Relaxed structures: NbN

In NbN, a fraction x of the N atoms was replaced by As. Every composition used one cell of 8 atoms with 4 of these sites, and the atoms and the lattice relaxed.

NbN (I41md), relaxed in r2SCAN (VASP):
{"group": "I4_1md", "cell": {"a": 2.904, "c": 10.306}, "sites": [["N", "4a", 0, 0, 0.0821], ["Nb", "4a", 0, 0, 0.5005]]}

Nb4AsN3 (C2), relaxed in PBE (VASP):
{"group": "C2", "cell": {"a": 4.315, "b": 10.926, "c": 4.335, "beta": 92.45}, "sites": [["As", "2a", 0, 0.906, 0], ["N", "2b", 0, 0.429, 0.5], ["N", "4c", 0.2473, 0.6666, 0.2536], ["Nb", "2a", 0, 0.5115, 0], ["Nb", "2b", 0, 0.0088, 0.5], ["Nb", "4c", 0.2347, 0.2405, 0.2665]]}

Nb2AsN (Pc), relaxed in PBE (VASP):
{"group": "Pc", "cell": {"a": 4.448, "b": 5.063, "c": 5.89, "beta": 110.77}, "sites": [["As", "2a", 0.9015, 0.4001, 0.3206], ["N", "2a", 0.4259, 0.0572, 0.818], ["Nb", "2a", 0.0159, 0.0966, 0.996], ["Nb", "2a", 0.4914, 0.2672, 0.5349]]}

Nb4As3N (C2), unstable to distortion according to a learned potential, relaxed in PBE (VASP):
{"group": "C2", "cell": {"a": 4.766, "b": 11.449, "c": 4.75, "beta": 91.28}, "sites": [["As", "2b", 0, 0.4163, 0.5], ["As", "4c", 0.2368, 0.1669, 0.2592], ["N", "2a", 0, 0.9123, 0], ["Nb", "2a", 0, 0.4952, 0], ["Nb", "2b", 0, 0.9913, 0.5], ["Nb", "4c", 0.2282, 0.7603, 0.2299]]}
